Relaxed structures: Ga2AlB3N6

In Ga2AlB3N6, every Ga atom was replaced by Sc, As or In. Each began in the structure of Ga2AlB3N6, and the atoms and the lattice relaxed within its symmetry.

Ga2AlB3N6 (P3m1), unstable to distortion according to a learned potential, relaxed in r2SCAN+D3(BJ) (VASP):
{"group": "P3m1", "cell": {"a": 2.631, "c": 19.739}, "sites": [["Al", "1a", 0, 0, 0.9704], ["B", "1a", 0, 0, 0.4279], ["B", "1a", 0, 0, 0.5959], ["B", "1a", 0, 0, 0.7641], ["Ga", "1a", 0, 0, 0.1014], ["Ga", "1a", 0, 0, 0.2427], ["N", "1b", "1/3", "2/3", 0.1666], ["N", "1b", "1/3", "2/3", 0.5954], ["N", "1b", "1/3", "2/3", 0.9101], ["N", "1c", "2/3", "1/3", 0.0351], ["N", "1c", "2/3", "1/3", 0.4276], ["N", "1c", "2/3", "1/3", 0.7626]]}

Ga2AlB3N6 (P3m1), unstable to distortion according to a learned potential, relaxed in rev-vdW-DF2 (VASP):
{"group": "P3m1", "cell": {"a": 2.643, "c": 19.801}, "sites": [["Al", "1a", 0, 0, 0.968], ["B", "1a", 0, 0, 0.4302], ["B", "1a", 0, 0, 0.5963], ["B", "1a", 0, 0, 0.7637], ["Ga", "1a", 0, 0, 0.1008], ["Ga", "1a", 0, 0, 0.2457], ["N", "1b", "1/3", "2/3", 0.166], ["N", "1b", "1/3", "2/3", 0.5958], ["N", "1b", "1/3", "2/3", 0.9078], ["N", "1c", "2/3", "1/3", 0.0337], ["N", "1c", "2/3", "1/3", 0.4299], ["N", "1c", "2/3", "1/3", 0.7622]]}

Ga2AlB3N6 (P3m1), unstable to distortion according to a learned potential, relaxed in LDA (CP2K):
{"group": "P3m1", "cell": {"a": 2.619, "c": 19.648}, "sites": [["Al", "1a", 0, 0, 0.9674], ["B", "1a", 0, 0, 0.4299], ["B", "1a", 0, 0, 0.5971], ["B", "1a", 0, 0, 0.765], ["Ga", "1a", 0, 0, 0.0999], ["Ga", "1a", 0, 0, 0.2441], ["N", "1b", "1/3", "2/3", 0.1654], ["N", "1b", "1/3", "2/3", 0.5966], ["N", "1b", "1/3", "2/3", 0.9085], ["N", "1c", "2/3", "1/3", 0.033], ["N", "1c", "2/3", "1/3", 0.4296], ["N", "1c", "2/3", "1/3", 0.7634]]}

Sc2AlB3N6 (P3m1), unstable to distortion according to a learned potential, relaxed in r2SCAN+D3(BJ) (VASP):
{"group": "P3m1", "cell": {"a": 2.7, "c": 20.146}, "sites": [["Al", "1a", 0, 0, 0.9624], ["B", "1a", 0, 0, 0.4366], ["B", "1a", 0, 0, 0.6007], ["B", "1a", 0, 0, 0.7657], ["N", "1b", "1/3", "2/3", 0.17], ["N", "1b", "1/3", "2/3", 0.5999], ["N", "1b", "1/3", "2/3", 0.9066], ["N", "1c", "2/3", "1/3", 0.0259], ["N", "1c", "2/3", "1/3", 0.436], ["N", "1c", "2/3", "1/3", 0.764], ["Sc", "1a", 0, 0, 0.0945], ["Sc", "1a", 0, 0, 0.2377]]}

Sc2AlB3N6 (P3m1), unstable to distortion according to a learned potential, relaxed in rev-vdW-DF2 (VASP):
{"group": "P3m1", "cell": {"a": 2.707, "c": 20.05}, "sites": [["Al", "1a", 0, 0, 0.9616], ["B", "1a", 0, 0, 0.4388], ["B", "1a", 0, 0, 0.6002], ["B", "1a", 0, 0, 0.764], ["N", "1b", "1/3", "2/3", 0.1707], ["N", "1b", "1/3", "2/3", 0.5993], ["N", "1b", "1/3", "2/3", 0.9046], ["N", "1c", "2/3", "1/3", 0.0255], ["N", "1c", "2/3", "1/3", 0.4381], ["N", "1c", "2/3", "1/3", 0.7623], ["Sc", "1a", 0, 0, 0.0953], ["Sc", "1a", 0, 0, 0.2396]]}

Sc2AlB3N6 (P3m1), unstable to distortion according to a learned potential, relaxed in LDA (CP2K):
{"group": "P3m1", "cell": {"a": 2.676, "c": 19.855}, "sites": [["Al", "1a", 0, 0, 0.9615], ["B", "1a", 0, 0, 0.4378], ["B", "1a", 0, 0, 0.6008], ["B", "1a", 0, 0, 0.7649], ["N", "1b", "1/3", "2/3", 0.1705], ["N", "1b", "1/3", "2/3", 0.5999], ["N", "1b", "1/3", "2/3", 0.9055], ["N", "1c", "2/3", "1/3", 0.0253], ["N", "1c", "2/3", "1/3", 0.4371], ["N", "1c", "2/3", "1/3", 0.7631], ["Sc", "1a", 0, 0, 0.0949], ["Sc", "1a", 0, 0, 0.2387]]}

As2AlB3N6 (P3m1), unstable to distortion according to a learned potential, relaxed in r2SCAN+D3(BJ) (VASP):
{"group": "P3m1", "cell": {"a": 2.647, "c": 21.145}, "sites": [["Al", "1a", 0, 0, 0.9486], ["As", "1a", 0, 0, 0.0798], ["As", "1a", 0, 0, 0.279], ["B", "1a", 0, 0, 0.4502], ["B", "1a", 0, 0, 0.6075], ["B", "1a", 0, 0, 0.7655], ["N", "1b", "1/3", "2/3", 0.1262], ["N", "1b", "1/3", "2/3", 0.607], ["N", "1b", "1/3", "2/3", 0.9015], ["N", "1c", "2/3", "1/3", 0.0208], ["N", "1c", "2/3", "1/3", 0.4499], ["N", "1c", "2/3", "1/3", 0.7641]]}

As2AlB3N6 (P3m1), unstable to distortion according to a learned potential, relaxed in rev-vdW-DF2 (VASP):
{"group": "P3m1", "cell": {"a": 2.665, "c": 21.077}, "sites": [["Al", "1a", 0, 0, 0.9479], ["As", "1a", 0, 0, 0.0808], ["As", "1a", 0, 0, 0.2808], ["B", "1a", 0, 0, 0.4506], ["B", "1a", 0, 0, 0.6072], ["B", "1a", 0, 0, 0.7639], ["N", "1b", "1/3", "2/3", 0.1287], ["N", "1b", "1/3", "2/3", 0.6067], ["N", "1b", "1/3", "2/3", 0.8999], ["N", "1c", "2/3", "1/3", 0.0204], ["N", "1c", "2/3", "1/3", 0.4504], ["N", "1c", "2/3", "1/3", 0.7626]]}

As2AlB3N6 (P3m1), unstable to distortion according to a learned potential, relaxed in LDA (CP2K):
{"group": "P3m1", "cell": {"a": 2.635, "c": 20.911}, "sites": [["Al", "1a", 0, 0, 0.9481], ["As", "1a", 0, 0, 0.0802], ["As", "1a", 0, 0, 0.2791], ["B", "1a", 0, 0, 0.4503], ["B", "1a", 0, 0, 0.6076], ["B", "1a", 0, 0, 0.7652], ["N", "1b", "1/3", "2/3", 0.1274], ["N", "1b", "1/3", "2/3", 0.6071], ["N", "1b", "1/3", "2/3", 0.9007], ["N", "1c", "2/3", "1/3", 0.0204], ["N", "1c", "2/3", "1/3", 0.4501], ["N", "1c", "2/3", "1/3", 0.7638]]}

In2AlB3N6 (P3m1), unstable to distortion according to a learned potential, relaxed in r2SCAN+D3(BJ) (VASP):
{"group": "P3m1", "cell": {"a": 2.708, "c": 20.447}, "sites": [["Al", "1a", 0, 0, 0.9574], ["B", "1a", 0, 0, 0.4392], ["B", "1a", 0, 0, 0.6006], ["B", "1a", 0, 0, 0.7632], ["In", "1a", 0, 0, 0.0946], ["In", "1a", 0, 0, 0.2572], ["N", "1b", "1/3", "2/3", 0.1693], ["N", "1b", "1/3", "2/3", 0.5998], ["N", "1b", "1/3", "2/3", 0.9011], ["N", "1c", "2/3", "1/3", 0.0176], ["N", "1c", "2/3", "1/3", 0.4385], ["N", "1c", "2/3", "1/3", 0.7614]]}

In2AlB3N6 (P3m1), unstable to distortion according to a learned potential, relaxed in rev-vdW-DF2 (VASP):
{"group": "P3m1", "cell": {"a": 2.72, "c": 20.399}, "sites": [["Al", "1a", 0, 0, 0.9549], ["B", "1a", 0, 0, 0.4407], ["B", "1a", 0, 0, 0.6007], ["B", "1a", 0, 0, 0.7621], ["In", "1a", 0, 0, 0.0948], ["In", "1a", 0, 0, 0.2606], ["N", "1b", "1/3", "2/3", 0.1707], ["N", "1b", "1/3", "2/3", 0.5999], ["N", "1b", "1/3", "2/3", 0.899], ["N", "1c", "2/3", "1/3", 0.0162], ["N", "1c", "2/3", "1/3", 0.44], ["N", "1c", "2/3", "1/3", 0.7603]]}

In2AlB3N6 (P3m1), unstable to distortion according to a learned potential, relaxed in LDA (CP2K):
{"group": "P3m1", "cell": {"a": 2.697, "c": 20.206}, "sites": [["Al", "1a", 0, 0, 0.9533], ["B", "1a", 0, 0, 0.4411], ["B", "1a", 0, 0, 0.6018], ["B", "1a", 0, 0, 0.7644], ["In", "1a", 0, 0, 0.0931], ["In", "1a", 0, 0, 0.259], ["N", "1b", "1/3", "2/3", 0.1693], ["N", "1b", "1/3", "2/3", 0.601], ["N", "1b", "1/3", "2/3", 0.8996], ["N", "1c", "2/3", "1/3", 0.0144], ["N", "1c", "2/3", "1/3", 0.4405], ["N", "1c", "2/3", "1/3", 0.7626]]}

Sc2AlB3N6 (P3m1), held on the lattice of Ga2AlB3N6, relaxed in r2SCAN+D3(BJ) (VASP):
{"group": "P3m1", "cell": {"a": 2.631, "c": 19.747}, "sites": [["Al", "1a", 0, 0, 0.9635], ["B", "1a", 0, 0, 0.4346], ["B", "1a", 0, 0, 0.5979], ["B", "1a", 0, 0, 0.7616], ["N", "1b", "1/3", "2/3", 0.1751], ["N", "1b", "1/3", "2/3", 0.5968], ["N", "1b", "1/3", "2/3", 0.9038], ["N", "1c", "2/3", "1/3", 0.0268], ["N", "1c", "2/3", "1/3", 0.4338], ["N", "1c", "2/3", "1/3", 0.7597], ["Sc", "1a", 0, 0, 0.0994], ["Sc", "1a", 0, 0, 0.247]]}

Sc2AlB3N6 (P3m1), held on the lattice of Ga2AlB3N6, relaxed in rev-vdW-DF2 (VASP):
{"group": "P3m1", "cell": {"a": 2.643, "c": 19.801}, "sites": [["Al", "1a", 0, 0, 0.963], ["B", "1a", 0, 0, 0.4355], ["B", "1a", 0, 0, 0.5976], ["B", "1a", 0, 0, 0.7606], ["N", "1b", "1/3", "2/3", 0.1752], ["N", "1b", "1/3", "2/3", 0.5966], ["N", "1b", "1/3", "2/3", 0.903], ["N", "1c", "2/3", "1/3", 0.0269], ["N", "1c", "2/3", "1/3", 0.4347], ["N", "1c", "2/3", "1/3", 0.7588], ["Sc", "1a", 0, 0, 0.1001], ["Sc", "1a", 0, 0, 0.248]]}

Sc2AlB3N6 (P3m1), held on the lattice of Ga2AlB3N6, relaxed in LDA (CP2K):
{"group": "P3m1", "cell": {"a": 2.619, "c": 19.65}, "sites": [["Al", "1a", 0, 0, 0.9628], ["B", "1a", 0, 0, 0.4351], ["B", "1a", 0, 0, 0.5982], ["B", "1a", 0, 0, 0.7621], ["N", "1b", "1/3", "2/3", 0.1745], ["N", "1b", "1/3", "2/3", 0.5972], ["N", "1b", "1/3", "2/3", 0.9039], ["N", "1c", "2/3", "1/3", 0.0263], ["N", "1c", "2/3", "1/3", 0.4343], ["N", "1c", "2/3", "1/3", 0.7602], ["Sc", "1a", 0, 0, 0.0991], ["Sc", "1a", 0, 0, 0.2461]]}
